Relaxed structures from a DFT study of K on Si's site in SiO2 (P3221)

They can include metastable forms and reference structures, such as a clean host or a free molecule. Learned potentials proposed many of the starting structures, and made any amorphous part.

A periodic cell (KO48Si23, charge +2, net moment 1 μB), relaxed in HSE06:
72
Lattice="-4.9196 -8.521 0 -9.8392 0 0 0 0 -10.8317" pbc="T T T"
Si -1.132 -1.88 -10.71
O -7.391 -5.821 -10.184
O -7.182 -2.841 -10.092
O -4.727 -1.872 -10.102
O -12.23 -6.057 -10.012
O -9.552 -1.749 -9.913
O -4.926 -6.497 -9.829
O -9.779 -6.829 -9.688
O -2.205 -2.455 -9.663
Si -6.347 -6.262 -9.086
Si -8.436 -2.657 -9.144
Si -3.646 -2.259 -8.975
Si -11.154 -6.518 -8.913
O -9.115 -3.962 -8.522
O -6.802 -7.638 -8.355
O -4.031 -3.635 -8.236
O -11.729 -7.897 -8.137
K -14.249 -8.419 -7.988
O -6.162 -5.135 -7.951
O -3.583 -1.086 -7.875
O -11.013 -5.452 -7.732
O -7.874 -1.962 -7.749
Si -7.622 -8.454 -7.207
Si -4.862 -4.536 -7.216
Si -9.984 -4.343 -7.206
O -11.435 -7.938 -6.747
O -3.957 -5.777 -6.703
O -10.809 -3.075 -6.647
O -8.589 -7.465 -6.406
O -1.555 -0.578 -6.227
O -9.007 -4.889 -6.055
O -12.659 -8.065 -6.034
O -5.342 -3.703 -5.924
Si -10.876 -1.942 -5.509
Si -13.224 -6.6 -5.444
Si -8.549 -6.256 -5.339
O -7.028 -6.134 -4.822
O -9.432 -1.743 -4.837
O -12.006 -5.861 -4.73
Si -5.521 -2.749 -4.694
O -4.56 -1.446 -4.678
O -4.569 -6.951 -4.405
O -2.07 -2.363 -4.325
O -6.998 -2.579 -4.216
O -9.524 -6.565 -4.096
Si -5.989 -6.619 -3.699
Si -8.473 -2.216 -3.628
Si -3.436 -1.983 -3.622
Si -11.008 -6.316 -3.531
O -4.396 -3.41 -3.386
O -6.532 -7.894 -2.88
O -9.021 -3.548 -2.917
O -11.494 -7.674 -2.826
O -5.852 -5.391 -2.651
O -11.102 -5.089 -2.497
O -8.358 -1.042 -2.546
O -3.342 -1.195 -2.256
Si -5.008 -4.225 -1.986
Si -12.428 -8.445 -1.77
Si -10.061 -4.084 -1.806
Si -7.435 -8.438 -1.655
O -5.849 -3.021 -1.389
O -10.851 -2.848 -1.153
O -13.46 -7.416 -1.076
O -8.511 -7.365 -1.134
O -3.977 -4.815 -0.908
O -9.327 -4.881 -0.629
O -6.601 -0.621 -0.624
O -1.595 -0.429 -0.43
Si -6.072 -2.053 -0.116
Si -8.789 -6.249 0
Si -3.733 -6.187 -0.049

A periodic cell (KO48Si23, charge +1), relaxed in HSE06:
72
Lattice="-4.9196 -8.521 0 -9.8392 0 0 0 0 -10.8317" pbc="T T T"
Si -3.72 -6.375 -10.796
Si -8.625 -6.38 -10.71
Si -10.775 -1.883 -10.631
O -4.596 -2.127 -10.402
O -12.279 -6.066 -9.874
O -4.907 -6.898 -9.833
O -7.38 -5.956 -9.78
O -9.406 -1.547 -9.757
O -9.823 -6.96 -9.746
O -7.084 -2.78 -9.738
O -2.076 -2.312 -9.573
Si -3.621 -2.338 -9.136
Si -6.186 -6.564 -8.928
Si -11.011 -6.209 -8.919
Si -8.172 -2.097 -8.805
O -10.388 -4.776 -8.515
O -3.983 -3.733 -8.405
O -6.708 -7.948 -8.255
O -3.83 -1.138 -8.061
O -7.197 -0.984 -7.962
O -5.74 -5.582 -7.73
O -8.798 -2.945 -7.615
O -11.427 -6.907 -7.431
Si -2.866 -0.137 -7.265
Si -4.926 -4.287 -7.224
Si -9.825 -4.104 -7.172
O -12.783 -6.574 -7.063
K -9.451 -0.061 -6.936
O -5.967 -3.173 -6.746
O -8.692 -7.594 -6.489
O -7.148 -0.938 -6.523
O -11.062 -3.432 -6.396
O -9.023 -5.058 -6.171
O -1.909 -0.908 -6.208
O -4.079 -4.646 -5.891
Si -6.268 -2.077 -5.629
Si -13.191 -6.026 -5.51
Si -8.556 -6.392 -5.417
Si -1.404 -2.202 -5.384
O -7.013 -6.277 -4.965
O -4.503 -6.945 -4.76
O -4.937 -1.629 -4.793
O -9.82 -1.816 -4.721
O -11.905 -5.913 -4.606
O -7.315 -2.552 -4.509
O -2.479 -2.564 -4.291
O -9.459 -6.669 -4.112
Si -5.895 -6.703 -3.884
Si -8.663 -2.271 -3.675
Si -3.865 -2.095 -3.635
Si -10.912 -6.457 -3.451
O -6.391 -7.99 -3.041
O -11.415 -7.869 -2.875
O -9.07 -3.625 -2.912
O -4.314 -3.419 -2.878
O -5.723 -5.548 -2.797
O -8.442 -1.08 -2.619
O -3.527 -0.959 -2.539
O -10.923 -5.34 -2.289
Si -5.085 -4.398 -1.894
Si -7.458 -0.093 -1.815
Si -2.425 -0.006 -1.829
Si -9.898 -4.251 -1.675
O -6.222 -3.517 -1.175
O -13.26 -7.529 -1.036
O -8.211 -7.423 -1.029
O -10.614 -3.076 -0.861
O -4.134 -5.036 -0.755
O -6.591 -0.928 -0.747
O -1.453 -0.643 -0.695
O -8.992 -5.004 -0.6
Si -6.107 -2.32 -0.109

A periodic cell (KO48Si23, net moment 1 μB), relaxed in HSE06:
72
Lattice="-4.9196 -8.521 0 -9.8392 0 0 0 0 -10.8317" pbc="T T T"
Si -13.465 -6.283 -10.83
Si -10.798 -1.895 -10.61
O -7.306 -5.971 -10.264
O -4.694 -1.78 -10.005
O -12.155 -6.373 -9.864
O -7.192 -2.68 -9.911
O -4.839 -6.527 -9.795
O -9.634 -6.961 -9.655
O -2.135 -2.526 -9.705
O -9.532 -1.592 -9.586
Si -6.28 -6.312 -9.114
Si -3.559 -2.302 -8.989
Si -10.987 -6.772 -8.815
Si -8.338 -2.505 -8.802
O -9.115 -3.894 -8.479
O -6.697 -7.697 -8.381
O -3.94 -3.736 -8.354
O -11.399 -8.251 -8.089
O -6.152 -5.16 -8.012
K -14.013 -8.215 -7.863
O -3.437 -1.159 -7.852
O -10.868 -5.646 -7.682
O -7.701 -1.91 -7.451
Si -4.964 -4.35 -7.258
Si -9.924 -4.422 -7.183
Si -2.539 -0.001 -7.206
O -6.156 -0.029 -6.742
O -10.797 -3.25 -6.516
O -5.646 -3.123 -6.519
O -4.155 -5.456 -6.378
O -8.354 -7.538 -6.319
O -1.352 -0.674 -6.326
O -8.881 -4.976 -6.097
Si -6.511 -1.802 -6.072
O -13.021 -7.946 -5.672
Si -1.346 -2.075 -5.476
Si -8.429 -6.289 -5.297
Si -13.316 -6.411 -5.243
O -7.654 -2.24 -4.989
O -2.833 -2.324 -4.95
O -11.932 -5.766 -4.752
O -5.307 -1.419 -4.795
O -6.969 -6.031 -4.677
O -10.141 -1.93 -4.267
O -9.479 -6.582 -4.114
O -4.512 -6.61 -4.025
Si -4.084 -2.063 -3.945
Si -8.617 -2.115 -3.738
Si -6.014 -6.503 -3.467
Si -10.932 -6.16 -3.549
O -4.353 -3.532 -3.243
O -6.541 -7.899 -2.878
O -8.61 -3.462 -2.816
O -8.214 -0.891 -2.773
O -10.873 -4.785 -2.711
O -3.505 -1.165 -2.687
O -11.431 -7.385 -2.641
O -5.967 -5.408 -2.29
Si -4.915 -4.244 -1.903
Si -12.349 -8.41 -1.812
Si -9.739 -4.068 -1.828
Si -2.588 -0.141 -1.835
O -8.527 -7.644 -1.112
O -5.747 -3.131 -1.128
O -13.443 -7.539 -1
O -3.813 -4.92 -0.869
O -10.339 -2.896 -0.929
O -9.246 -5.176 -0.796
O -6.534 -0.674 -0.713
O -1.636 -0.68 -0.617
Si -8.699 -6.462 -0.051
Si -6.046 -2.042 -0.01

A periodic cell (KO48Si23, charge -1), relaxed in HSE06:
72
Lattice="-4.9196 -8.521 0 -9.8392 0 0 0 0 -10.8317" pbc="T T T"
Si -3.631 -6.289 -10.819
Si -6.058 -2.012 -10.81
Si -10.821 -1.926 -10.631
O -7.319 -5.968 -10.256
O -12.166 -6.386 -9.852
O -7.233 -2.657 -9.927
O -4.723 -1.762 -9.946
O -4.854 -6.521 -9.799
O -2.18 -2.592 -9.777
O -9.648 -6.952 -9.681
O -9.584 -1.613 -9.59
Si -6.288 -6.307 -9.107
Si -3.561 -2.334 -8.986
Si -10.994 -6.826 -8.808
Si -8.375 -2.503 -8.804
O -9.129 -3.915 -8.506
O -6.692 -7.696 -8.379
O -3.95 -3.758 -8.345
O -11.421 -8.287 -8.125
O -6.171 -5.147 -8.02
O -3.348 -1.199 -7.867
K -13.995 -8.2 -7.835
O -10.853 -5.68 -7.69
O -7.763 -1.915 -7.456
Si -9.92 -4.451 -7.199
Si -4.982 -4.356 -7.232
Si -2.507 -0.016 -7.202
O -5.885 -0.267 -6.896
O -10.78 -3.27 -6.527
O -5.671 -3.119 -6.53
O -8.313 -7.552 -6.31
O -4.212 -5.44 -6.332
O -1.335 -0.693 -6.318
O -8.868 -4.996 -6.116
Si -6.479 -1.742 -6.132
O -13.24 -7.951 -5.637
Si -1.317 -2.093 -5.481
Si -8.432 -6.302 -5.295
Si -13.398 -6.484 -5.211
O -7.588 -2.199 -4.997
O -2.789 -2.362 -4.926
O -11.978 -5.802 -4.764
O -5.245 -1.41 -4.802
O -6.996 -6.018 -4.634
O -10.105 -1.94 -4.283
O -9.506 -6.6 -4.139
O -4.51 -6.392 -3.883
Si -4.054 -2.065 -3.947
Si -8.573 -2.08 -3.772
Si -10.964 -6.158 -3.586
Si -6.026 -6.429 -3.411
O -4.355 -3.509 -3.209
O -6.51 -7.854 -2.836
O -10.849 -4.767 -2.766
O -8.579 -3.437 -2.843
O -8.193 -0.885 -2.759
O -3.457 -1.156 -2.698
O -11.424 -7.35 -2.605
O -6.065 -5.334 -2.223
Si -4.932 -4.226 -1.882
Si -9.717 -4.058 -1.878
Si -12.343 -8.391 -1.804
Si -2.571 -0.125 -1.834
O -8.525 -7.644 -1.111
O -5.713 -3.088 -1.09
O -13.453 -7.545 -0.988
O -10.335 -2.899 -0.965
O -3.827 -4.932 -0.867
O -9.228 -5.171 -0.842
O -6.524 -0.645 -0.697
O -1.639 -0.686 -0.611
Si -8.706 -6.45 -0.064

A periodic cell (KO48Si23, charge -3), relaxed in HSE06:
72
Lattice="-4.9196 -8.521 0 -9.8392 0 0 0 0 -10.8317" pbc="T T T"
Si -13.367 -6.227 -10.773
O -9.469 -2.422 -10.595
Si -6.212 -1.884 -10.589
O -11.847 -5.957 -10.336
O -6.927 -5.857 -10.201
O -4.69 -1.639 -10.11
O -2.249 -2.592 -9.896
O -9.34 -6.624 -9.688
O -4.476 -6.503 -9.494
O -7.222 -2.38 -9.436
Si -10.892 -6.742 -9.217
O -11.324 -8.21 -9.071
Si -8.831 -2.478 -9.084
Si -3.574 -2.158 -9.083
Si -5.969 -6.26 -8.929
O -9.095 -3.997 -8.505
O -6.483 -7.651 -8.339
O -4.094 -3.448 -8.289
O -9.543 -1.456 -8.182
O -3.268 -0.999 -8.043
O -10.939 -5.753 -7.888
O -6.034 -5.055 -7.857
Si -10.015 -4.563 -7.312
Si -7.238 -8.519 -7.226
K -7.899 -0.019 -7.221
Si -5.095 -3.953 -7.119
O -10.951 -3.456 -6.579
O -6.015 -2.757 -6.545
O -8.193 -7.522 -6.412
O -4.599 -7.054 -6.299
O -9.019 -5.073 -6.14
O -1.561 -0.86 -6.108
O -4.181 -4.52 -5.92
Si -10.888 -2.249 -5.511
Si -8.492 -6.369 -5.361
Si -3.903 -6.048 -5.369
O -6.404 -0.298 -5.361
Si -5.97 -1.767 -5.216
O -12.135 -6.146 -5.009
O -9.393 -2.008 -4.95
O -4.418 -1.882 -4.746
O -7.16 -5.945 -4.555
O -9.6 -6.894 -4.329
O -2.005 -2.649 -4.238
O -6.927 -2.552 -4.1
Si -11.126 -6.652 -3.859
O -4.546 -6.135 -3.861
Si -8.45 -2.286 -3.667
Si -3.443 -2.302 -3.573
Si -6.067 -6.265 -3.418
O -9.013 -3.621 -2.978
O -11.642 -7.8 -2.862
O -6.342 -7.752 -2.858
O -10.947 -5.402 -2.816
O -4.15 -3.47 -2.724
O -8.594 -1.061 -2.607
O -3.278 -1.057 -2.555
O -6.198 -5.174 -2.238
Si -10.035 -4.384 -2.003
Si -12.592 -8.52 -1.804
Si -2.348 -0.003 -1.799
Si -5.114 -4.142 -1.616
O -11.126 -3.356 -1.385
O -8.191 -7.469 -1.037
O -13.507 -7.45 -1.004
O -9.071 -5.058 -0.896
O -6.032 -3.125 -0.808
O -1.419 -0.779 -0.746
O -6.737 -0.729 -0.74
O -4.093 -4.895 -0.634
Si -10.992 -2.272 -0.199
Si -8.363 -6.215 -0.032

A periodic cell (KO48Si23, charge -2, net moment 1 μB), relaxed in HSE06:
72
Lattice="-4.9196 -8.521 0 -9.8392 0 0 0 0 -10.8317" pbc="T T T"
Si -13.383 -6.193 -10.78
O -9.495 -2.592 -10.579
Si -6.234 -1.955 -10.626
O -11.861 -5.972 -10.337
O -6.973 -5.757 -10.171
O -4.721 -1.689 -10.133
O -2.299 -2.719 -9.976
O -9.371 -6.577 -9.66
O -4.505 -6.365 -9.491
O -7.216 -2.444 -9.45
Si -10.921 -6.703 -9.173
Si -8.83 -2.536 -9.087
Si -3.566 -2.18 -9.142
O -11.332 -8.165 -8.943
Si -6 -6.147 -8.928
O -9.025 -4.012 -8.395
O -6.428 -7.545 -8.284
O -4.099 -3.381 -8.218
O -9.543 -1.461 -8.239
O -3.164 -0.98 -8.185
O -10.99 -5.671 -7.874
O -6.043 -4.989 -7.782
Si -7.247 -8.491 -7.291
Si -10.023 -4.544 -7.254
K -7.857 -0.183 -7.181
Si -5.142 -3.835 -7.086
O -10.942 -3.398 -6.555
O -8.284 -7.55 -6.507
O -4.381 -6.831 -6.52
O -6.009 -2.616 -6.477
O -1.515 -0.765 -6.148
O -9.104 -5.121 -6.046
O -4.237 -4.485 -5.875
Si -10.876 -2.168 -5.519
Si -8.504 -6.446 -5.379
Si -3.774 -5.916 -5.297
O -6.393 -0.137 -5.22
Si -5.962 -1.634 -5.122
O -12.064 -6.155 -5.006
O -9.384 -1.913 -4.941
O -7.098 -6.071 -4.663
O -4.405 -1.756 -4.705
O -9.501 -7.028 -4.269
O -2.007 -2.555 -4.256
O -6.93 -2.438 -4.054
O -4.556 -6.375 -3.973
Si -11.065 -6.839 -3.887
Si -8.478 -2.264 -3.638
Si -3.434 -2.261 -3.554
Si -6.081 -6.37 -3.455
O -9.004 -3.657 -3.047
O -10.897 -5.509 -2.895
O -11.67 -7.85 -2.798
O -6.374 -7.817 -2.831
O -4.152 -3.516 -2.842
O -8.658 -1.081 -2.54
O -3.302 -1.108 -2.439
O -6.141 -5.216 -2.346
Si -10.026 -4.46 -2.085
Si -5.099 -4.156 -1.695
Si -2.333 -0.058 -1.717
Si -7.726 -0.019 -1.742
O -11.115 -3.42 -1.471
O -13.559 -7.445 -0.975
O -9.062 -5.119 -0.968
O -8.128 -7.52 -0.915
O -6.041 -3.14 -0.906
O -4.071 -4.874 -0.7
O -1.371 -0.861 -0.719
O -6.811 -0.747 -0.663
Si -10.995 -2.389 -0.235
Si -8.387 -6.21 -0.008

A periodic cell (KO48Si23, charge -2, net moment 1 μB), relaxed in HSE06:
72
Lattice="-4.9196 -8.521 0 -9.8392 0 0 0 0 -10.8317" pbc="T T T"
Si -3.613 -6.198 -10.82
O -9.483 -2.426 -10.45
Si -6.234 -1.649 -10.454
O -11.907 -6.194 -10.356
O -4.623 -1.512 -10.194
O -7.059 -5.795 -10.035
O -2.247 -2.626 -9.926
O -9.388 -6.91 -9.785
O -4.55 -6.327 -9.508
O -7.162 -2.494 -9.378
Si -10.925 -7.011 -9.326
Si -3.557 -2.078 -9.156
O -6.432 -0.018 -9.236
Si -8.729 -2.739 -9.055
Si -6 -6.114 -8.835
O -9.169 -4.246 -8.587
O -4.165 -3.273 -8.271
O -6.347 -7.545 -8.182
O -3.186 -0.888 -8.161
O -10.944 -6.075 -7.94
O -9.256 -1.801 -7.886
O -6.067 -4.897 -7.749
Si -10.085 -4.809 -7.363
Si -7.182 -8.519 -7.222
K -7.942 -0.009 -7.221
Si -5.158 -3.713 -7.078
O -10.994 -3.622 -6.696
O -4.312 -6.705 -6.577
O -6.017 -2.446 -6.502
O -8.107 -7.623 -6.29
O -1.439 -0.976 -6.255
O -9.1 -5.246 -6.162
O -4.249 -4.275 -5.847
Si -10.924 -2.407 -5.608
Si -3.802 -5.783 -5.388
Si -8.477 -6.441 -5.287
O -11.347 -8.502 -5.207
O -12.078 -6.033 -5.055
Si -6.001 -1.51 -5.116
O -9.469 -2.199 -4.942
O -4.465 -1.608 -4.653
O -7.165 -5.89 -4.52
O -2.138 -2.728 -4.402
O -9.533 -7.014 -4.243
O -6.988 -2.326 -4.09
Si -11.145 -6.877 -3.983
O -4.564 -6.114 -4.002
Si -8.534 -2.32 -3.628
Si -3.458 -2.242 -3.595
Si -6.039 -6.192 -3.398
O -6.231 -7.706 -2.876
O -10.895 -5.527 -2.902
O -8.919 -3.71 -2.928
O -11.839 -7.789 -2.846
O -4.224 -3.378 -2.766
O -8.797 -1.075 -2.613
O -3.088 -1.069 -2.564
O -6.125 -5.118 -2.203
Si -10.03 -4.514 -2.052
Si -7.873 0 -1.807
Si -2.187 -0.001 -1.804
Si -5.112 -4.007 -1.558
O -11.048 -3.405 -1.411
O -8.007 -7.456 -1.038
O -13.713 -7.434 -1.014
O -9.142 -5.146 -0.846
O -6.948 -0.746 -0.754
O -4.001 -4.804 -0.679
O -5.981 -2.995 -0.709
O -1.303 -0.815 -0.737
Si -10.959 -2.331 -0.217
Si -8.379 -6.28 -0.012

A periodic cell (KO48Si23, charge -1, net moment 2 μB), relaxed in HSE06:
72
Lattice="-4.9196 -8.521 0 -9.8392 0 0 0 0 -10.8317" pbc="T T T"
Si -10.765 -1.925 -10.578
O -7.112 -6.064 -10.334
O -11.965 -6.002 -10.189
O -4.672 -1.794 -10.098
O -7.155 -2.688 -9.877
O -9.528 -6.828 -9.68
O -4.657 -6.499 -9.672
O -2.137 -2.477 -9.674
O -9.497 -1.614 -9.577
Si -6.157 -6.323 -9.1
Si -11.026 -6.724 -9.027
Si -3.585 -2.263 -9.01
Si -8.306 -2.522 -8.767
O -11.597 -8.112 -8.591
O -9.102 -3.915 -8.514
O -6.623 -7.684 -8.349
O -3.972 -3.668 -8.324
O -6.136 -5.138 -8.02
O -3.479 -1.091 -7.908
K -13.916 -8.266 -7.807
O -10.923 -5.627 -7.808
O -7.706 -1.996 -7.384
Si -9.965 -4.467 -7.26
Si -7.455 -8.514 -7.229
Si -4.959 -4.342 -7.23
O -10.805 -3.28 -6.554
O -4.134 -5.465 -6.39
O -5.644 -3.172 -6.408
O -8.356 -7.564 -6.318
O -1.387 -0.718 -6.348
O -6.283 -0.21 -6.329
O -8.94 -5.021 -6.144
Si -6.526 -1.867 -5.938
O -13.124 -7.977 -5.551
Si -1.369 -2.12 -5.512
Si -8.459 -6.302 -5.324
Si -13.327 -6.413 -5.226
O -2.845 -2.392 -4.965
O -7.682 -2.308 -4.891
O -11.927 -5.775 -4.751
O -6.999 -6.027 -4.707
O -5.313 -1.529 -4.609
O -10.193 -1.943 -4.284
O -9.483 -6.601 -4.118
O -4.531 -6.48 -3.994
Si -4.026 -2.128 -3.879
Si -8.692 -2.107 -3.698
Si -6.045 -6.451 -3.477
Si -10.942 -6.208 -3.55
O -4.295 -3.589 -3.191
O -6.508 -7.872 -2.886
O -8.688 -3.454 -2.801
O -11.461 -7.467 -2.706
O -3.371 -1.234 -2.657
O -8.346 -0.88 -2.713
O -10.882 -4.892 -2.622
O -6.09 -5.343 -2.314
Si -5.028 -4.199 -1.895
Si -12.422 -8.386 -1.806
Si -9.742 -4.123 -1.79
Si -2.501 -0.16 -1.826
O -5.864 -3.022 -1.221
O -8.462 -7.693 -1.098
O -13.466 -7.427 -1.032
O -9.017 -5.173 -0.86
O -3.981 -4.828 -0.821
O -10.386 -3.012 -0.848
O -6.614 -0.63 -0.697
O -1.515 -0.696 -0.635
Si -8.567 -6.465 -0.064
Si -3.576 -6.172 -0.016
Si -6.085 -1.99 -0.018

A periodic cell (KO48Si23, charge +3), relaxed in HSE06:
72
Lattice="-4.9196 -8.521 0 -9.8392 0 0 0 0 -10.8317" pbc="T T T"
Si -8.416 -6.213 -10.751
O -9.572 -2.099 -10.39
O -12.044 -6.04 -10.169
O -7.089 -2.854 -10.091
O -4.707 -1.714 -10.11
O -7.074 -5.833 -9.972
Si -8.608 -3.292 -9.946
O -9.536 -6.724 -9.762
O -4.657 -6.735 -9.736
O -2.24 -2.493 -9.679
Si -10.985 -6.569 -9.091
Si -3.678 -2.248 -8.995
Si -6.015 -6.499 -8.932
O -11.191 -8.155 -8.661
O -9.011 -3.929 -8.552
O -6.591 -7.902 -8.399
O -4.166 -3.646 -8.36
O -12.461 -8.476 -8.112
O -10.951 -5.556 -7.84
O -3.564 -1.155 -7.82
O -5.722 -5.589 -7.619
O -7.394 -1.073 -7.45
Si -9.978 -4.374 -7.313
Si -2.616 -0.007 -7.242
Si -4.979 -4.242 -7.119
O -10.852 -3.139 -6.753
O -8.419 -7.392 -6.544
O -6.04 -3.193 -6.529
K -14.055 -7.827 -6.128
O -9.047 -4.883 -6.107
O -6.846 -0.709 -6.125
O -1.594 -0.642 -6.143
O -3.954 -4.601 -5.89
Si -11.013 -2.084 -5.552
Si -8.568 -6.254 -5.421
Si -6.208 -2.067 -5.407
O -9.632 -1.845 -4.761
O -7.143 -5.983 -4.704
O -4.805 -1.672 -4.705
O -2.308 -2.552 -4.487
Si -3.645 -5.062 -4.401
O -9.633 -6.745 -4.314
O -11.977 -5.524 -4.214
O -7.177 -2.586 -4.239
O -4.628 -6.28 -4.011
Si -3.646 -2.133 -3.721
Si -8.614 -2.294 -3.588
Si -6.178 -6.354 -3.49
Si -10.929 -6.495 -3.421
O -4.085 -3.804 -3.251
O -11.606 -7.897 -3.035
O -6.486 -7.832 -2.948
O -9.112 -3.654 -2.865
O -8.537 -1.133 -2.481
O -3.446 -1.109 -2.511
O -6.215 -5.225 -2.322
O -10.545 -5.703 -2.049
Si -12.518 -8.512 -1.841
Si -7.438 -8.472 -1.814
Si -5.06 -4.226 -1.835
Si -9.999 -4.253 -1.688
O -5.652 -2.813 -1.452
O -13.429 -7.341 -1.223
O -8.251 -7.216 -1.158
O -11.152 -3.261 -1.196
O -4.091 -4.853 -0.742
O -1.656 -0.659 -0.665
O -6.678 -0.589 -0.657
O -8.935 -4.576 -0.337
Si -1.278 -2.09 -0.053
Si -6.038 -1.954 -0.121
Si -3.632 -6.255 -0.042

A periodic cell (KO48Si23, charge +1), relaxed in HSE06:
72
Lattice="-4.9196 -8.521 0 -9.8392 0 0 0 0 -10.8317" pbc="T T T"
Si -10.541 -2.093 -10.459
O -4.398 -1.895 -10.337
O -7.465 -5.845 -10.227
O -12.261 -6.02 -10.041
O -4.967 -6.608 -9.854
O -9.822 -6.91 -9.827
O -6.827 -2.522 -9.715
O -9.244 -1.603 -9.502
O -1.936 -2.324 -9.447
Si -6.379 -6.262 -9.152
Si -11.108 -6.401 -9.002
Si -3.493 -2.219 -9.038
Si -7.992 -2.394 -8.648
O -6.871 -7.578 -8.34
O -8.717 -3.765 -8.259
O -3.959 -3.589 -8.325
O -11.78 -7.637 -8.072
O -6.113 -5.088 -8.11
O -10.808 -5.235 -7.962
O -3.647 -1.033 -7.948
K -14.295 -8.283 -7.756
Si -4.894 -4.414 -7.314
Si -7.687 -8.429 -7.219
Si -9.818 -4.237 -7.186
O -7.274 -1.818 -7.242
O -11.433 -7.615 -6.694
O -4.007 -5.584 -6.627
O -10.663 -2.999 -6.604
O -8.683 -7.514 -6.365
O -1.595 -0.55 -6.278
O -5.602 -3.545 -6.185
O -9.024 -4.943 -5.994
O -12.63 -7.81 -5.944
Si -6.462 -2.243 -5.805
Si -1.382 -1.973 -5.496
Si -13.282 -6.373 -5.348
Si -8.624 -6.315 -5.276
O -2.828 -2.408 -4.97
O -7.684 -2.522 -4.809
O -5.315 -1.496 -4.827
O -7.112 -6.27 -4.744
O -12.09 -5.617 -4.625
O -4.609 -6.857 -4.362
O -10.148 -1.81 -4.309
O -9.655 -6.516 -4.065
Si -4.044 -2.116 -3.944
Si -6.046 -6.668 -3.611
Si -8.709 -2.136 -3.637
Si -11.063 -6.041 -3.44
O -4.409 -3.548 -3.277
O -6.449 -8.01 -2.834
O -8.19 -0.865 -2.814
O -3.447 -1.213 -2.708
O -11.555 -7.307 -2.599
O -11.033 -4.686 -2.558
O -8.799 -3.369 -2.609
O -5.993 -5.481 -2.536
Si -5.059 -4.291 -2.001
Si -12.36 -8.421 -1.785
Si -2.375 -0.383 -1.789
Si -9.755 -4.256 -1.674
O -9.113 -5.676 -1.298
O -5.937 -3.214 -1.205
O -4.001 -4.979 -0.973
O -13.47 -7.641 -0.912
O -1.271 -1.184 -0.865
O -6.441 -0.692 -0.786
O -8.149 -8.02 -0.741
O -10.102 -3.488 -0.305
Si -8.668 -6.642 -0.112
Si -3.763 -6.285 -0.061
Si -5.893 -2.049 -0.105

A periodic cell (KO48Si23, charge +1), relaxed in DD-RSH-CAM:
72
Lattice="-4.9196 -8.521 0 -9.8392 0 0 0 0 -10.8317" pbc="T T T"
Si -3.739 -6.42 -10.778
Si -8.664 -6.429 -10.703
Si -10.788 -1.915 -10.61
O -4.706 -2.109 -10.307
O -5.032 -6.818 -9.922
O -7.231 -2.738 -9.891
O -9.924 -6.912 -9.795
O -12.389 -6.07 -9.777
O -7.504 -5.957 -9.712
O -9.498 -1.546 -9.658
O -2.164 -2.259 -9.642
Si -3.663 -2.26 -9.119
Si -6.24 -6.494 -8.94
Si -11.083 -6.23 -8.907
Si -8.221 -2.15 -8.831
O -10.481 -4.838 -8.429
O -3.98 -3.608 -8.328
O -6.695 -7.838 -8.186
O -3.785 -1.033 -8.098
O -7.184 -1.147 -7.972
O -5.73 -5.477 -7.829
O -8.799 -3.065 -7.689
O -11.469 -6.998 -7.465
Si -2.817 -0.11 -7.252
Si -4.905 -4.263 -7.215
Si -9.814 -4.168 -7.155
O -12.778 -6.701 -7.053
K -9.432 -0.122 -6.996
O -5.933 -3.222 -6.623
O -7.172 -1.04 -6.573
O -8.628 -7.661 -6.377
O -10.967 -3.465 -6.318
O -1.854 -0.973 -6.309
O -8.991 -5.137 -6.215
O -4.029 -4.728 -5.964
Si -13.198 -6.101 -5.552
Si -6.308 -2.092 -5.599
Si -8.548 -6.415 -5.384
Si -1.41 -2.209 -5.395
O -7.034 -6.285 -4.907
O -4.536 -6.967 -4.824
O -9.893 -1.796 -4.655
O -5.02 -1.636 -4.722
O -11.94 -5.997 -4.635
O -7.4 -2.492 -4.524
O -2.568 -2.516 -4.397
O -9.492 -6.607 -4.117
Si -5.858 -6.646 -3.895
Si -8.692 -2.167 -3.655
Si -3.869 -2.023 -3.634
Si -10.927 -6.372 -3.462
O -5.554 -5.401 -2.976
O -6.328 -7.818 -2.917
O -9.026 -3.453 -2.788
O -11.4 -7.702 -2.739
O -4.229 -3.262 -2.728
O -8.422 -0.911 -2.722
O -3.434 -0.836 -2.656
O -10.92 -5.153 -2.438
Si -4.967 -4.391 -1.913
Si -7.281 -8.512 -1.815
Si -7.418 -0.073 -1.811
Si -9.865 -4.228 -1.675
O -6.107 -3.657 -1.084
O -6.523 -1.068 -0.954
O -8.138 -7.555 -0.863
O -4.025 -5.164 -0.881
O -13.185 -7.67 -0.841
O -8.985 -5.172 -0.768
O -1.386 -0.772 -0.805
O -10.519 -3.187 -0.682
Si -6.125 -2.374 -0.148
